NiSnNb2O8 (C2/m)

NiSnNb2O8 was derived from NiSnV2O8 (C2/m; itself made from CrVO4 by substitution) by replacing V by Nb.

The geometry is from PBE (VASP, 520 eV cutoff) under symmetry constraints. Values from the machine-learned potential PET-OMat-S follow a separate relaxation.

Computing times, on virtual CPUs of a shared server
Method | k-points | One run
PBE (VASP) | 6×6×5 | 3.7 min on 8 CPUs
PET-OMat-S | n/a | under 1 s on 1 CPU
One run is the wall time to compute the 12-atom cell from scratch, at fixed geometry with those k-points, plus any analysis of its bands, orbitals and charges, which differs between methods.

The spins were started parallel, and another order may lie lower.

Property | PBE | PET-OMat-S
Band gap (eV) | 1.42 | n/a
Formation energy (eV/atom) | −2.008 | n/a
Spin moment per atom (μB) | 0.17 | n/a
Volume per atom (Å³) | 14.04 | 14.23
Bulk modulus (GPa) | n/a | 72

In PBE the valence edge is mainly Ni d; the conduction edge is mainly Ni d. Local-orbital LDA in the program SIESTA disagrees on the volume per atom, giving 12.90 Å³.

At 0 K, PET-OMat-S finds no imaginary vibration in a supercell of 48 atoms.

The crystal is monoclinic (C2/m). Its primitive cell in POSCAR format:
NiSnNb2O8
1.0
4.4505 -2.9609 -0.0586
4.4505 2.9609 -0.0586
-0.0895 0 6.3922
O Nb Ni Sn
8 2 1 1
Direct
0.2116 0.7428 0.2538
0.7884 0.2572 0.7462
0.2572 0.7884 0.7462
0.7428 0.2116 0.2538
0.231 0.231 0.4746
0.7746 0.7746 0.9746
0.769 0.769 0.5254
0.2254 0.2254 0.0254
0.6492 0.6492 0.7536
0.3508 0.3508 0.2464
0 0 0
0 0 0.5

Nb has 4 O at 1.78 to 1.93 Å; Ni has 6 O at 2.01 to 2.15 Å; Sn has 6 O at 2.07 to 2.10 Å.